Crystal record: Al8Sb3P5 (C2)

This crystal was modelled from AlP (P42/mnm) by replacing 37.5% of the P by Sb in an ordered pattern.

VASP relaxed the cell in HSE06, with PBE PAW potentials (Al, P, Sb_GW), a 370 eV cutoff, Gaussian smearing of 0.02 eV, 25% exact exchange screened at 0.2 1/Å, and energies, forces and stresses corrected to twice the k-points along each axis by r2SCAN's change. A copy was also relaxed with r2SCAN (VASP).

Computing times, on virtual CPUs of a shared Intel Xeon server
Method | k-points | One run
HSE06 (VASP) | 2×2×2 | 6.5 min on 2 CPUs
r2SCAN (VASP) | 4×4×4 | 4.9 min on 2 CPUs
r2SCAN+rVV10 (VASP) | 4×4×4 | 8.8 min on 1 CPU
mBEEF (VASP) | 4×4×4 | 4.3 min on 2 CPUs
HSE12s (VASP) | 3×3×3 | 5.2 min on 16 CPUs
One run is the wall time to compute the 16-atom cell from scratch, at fixed geometry with those k-points, plus any analysis of its bands, orbitals and charges, which differs between methods. Semilocal runs correct the energies, forces and stresses of HSE06 (VASP) for a coarse k-mesh, and a single run's time leaves them out.

Spin-orbit coupling is left out of the properties listed below, though the crystal holds Sb. The formation energy's elemental references include orthorhombic P. The HSE06 k-mesh is coarse, which can put its gap about 0.05 eV off.

The crystal is monoclinic (C2). Its primitive cell in POSCAR format:
Al8Sb3P5
1.0
6.9585 -0.054 4.0603
-0.0607 6.9653 4.0717
-6.9653 0.0607 4.0717
Al Sb P
8 3 5
Direct
0.0093 0.1688 0.8151
0.4907 0.1942 0.322
0.9997 0.8125 0.154
0.5003 0.8456 0.6878
0.0929 0.6552 0.7774
0.5731 0.6654 0.2376
0.4071 0.3154 0.7519
0.9269 0.3355 0.2616
0.6849 0.8176 0.4993
0.8151 0.1856 0.9976
0.25 0.6879 0.5621
0.1905 0.811 0.9962
0.3095 0.1943 0.4986
0.75 0.6833 0.0667
0.25 0.3085 0.9415
0.75 0.3193 0.4307

At 0 K, the machine-learned potential SevenNet-0 finds it unstable, with imaginary vibration at the zone centre (down to 26i cm⁻¹). Its HSE06 energy of mixing from AlP and AlSb in the P42/mnm structure is +73 meV/atom.

Property | Method and value
Band gap (eV) | HSE06 gives 1.30, r2SCAN gives 0.97
Formation energy (eV/atom) | HSE06 gives −0.418, r2SCAN gives −0.415
Volume per atom (Å³) | HSE06 gives 24.63, r2SCAN gives 24.66
Harmonic-mean electron mass (m_e) | r2SCAN gives 0.411

In HSE06 the gap is direct in this ordered cell; the valence edge is mainly Sb p. PBEsol in the program VASP disagrees on the formation energy, giving −0.264 eV/atom. Local-orbital LDA in the program SIESTA disagrees on the band gap, giving 0.58 eV.